Relaxed structures: LiVSSe

In LiVSSe, every V atom was replaced by Cr or Ni. Each began in the structure of LiVSSe, and the atoms and the lattice relaxed within its symmetry.

LiVSSe (Cm), spin-polarized, unstable to distortion according to a learned potential, relaxed in PBEsol (VASP):
{"group": "Cm", "cell": {"a": 5.931, "b": 3.404, "c": 6.282, "beta": 90.12}, "sites": [["Li", "2a", 0.4999, 0.5, 0.4831], ["S", "2a", 0.1667, 0.5, 0.2334], ["Se", "2a", 0.3334, 0, 0.7683], ["V", "2a", 0, 0, 0.0151]]}
